Relaxed structures: MgZn4S4Se

One point defect at a time was put into MgZn4S4Se: S vacancy (site 3 of 4); Se-on-S antisite (site 3 of 4). The perfect cell has 30 atoms. Its lattice was held, and the atoms relaxed.

A neutral S vacancy (site 3 of 4) in MgZn4S4Se (Cm), 30-atom cell, relaxed in PBEsol (VASP):
29
Lattice="0 6.6941 0 -5.7973 -3.3471 0 1.9324 -1.1157 15.8394" pbc="T T T"
S -2.028 -1.143 0.614
S -3.935 2.194 0.628
S -0.077 2.155 0.621
Mg -1.902 -1.109 3.093
Mg -0.004 2.218 3.104
Mg -3.846 2.256 3.105
S -3.851 0.006 3.978
S 0.026 -0.002 4.065
S -1.911 3.37 4.054
Zn -3.872 -0.007 6.281
Zn 0.111 0.017 6.405
Zn -1.855 3.434 6.396
Se -1.897 1.136 7.179
Se -3.796 -2.15 7.365
Se 0.109 4.475 7.37
Zn -1.507 1.362 9.522
Zn -3.934 -1.827 9.888
Zn 0.33 4.187 9.894
S 0.096 -0.041 10.38
S -1.915 3.451 10.382
Zn -4.065 -0.117 12.21
Zn -0.122 -0.061 12.699
Zn -2.043 3.273 12.7
S -2.12 -1.143 13.308
S -3.981 2.083 13.301
S -0.091 2.178 13.379
Zn 1.853 5.49 15.646
Zn -2.052 -1.141 15.657
Zn -0.055 2.198 15.705

A neutral Se-on-S antisite (site 3 of 4) in MgZn4S4Se (Cm), 30-atom cell, relaxed in PBEsol (VASP):
30
Lattice="0 6.6941 0 -5.7973 -3.3471 0 1.9324 -1.1157 15.8394" pbc="T T T"
S -1.928 -1.118 0.663
S -3.867 2.225 0.664
S 0.004 2.237 0.664
Mg -1.94 -1.111 3.107
Mg -3.866 2.221 3.107
Mg 0.009 2.238 3.107
S -3.864 0 4.007
S 0 0.001 3.964
S -1.933 3.347 3.964
Zn -3.865 0 6.321
Zn 0 0 6.264
Zn -1.933 3.347 6.264
Se -3.865 -2.248 7.175
Se -1.918 1.124 7.175
Se -0.015 4.471 7.174
Zn -3.864 -2.315 9.609
Zn -1.86 1.157 9.609
Zn -0.073 4.505 9.609
Se -3.866 0 10.364
S 0 0 10.386
S -1.932 3.347 10.386
Zn -0.001 0.002 12.714
Zn -1.934 3.347 12.714
Zn -3.867 0.001 12.781
S -1.924 -1.12 13.451
S -3.866 2.243 13.456
S -0.011 2.227 13.456
Zn -1.924 -1.121 15.766
Zn -3.862 2.238 15.773
Zn -0.005 2.226 15.773
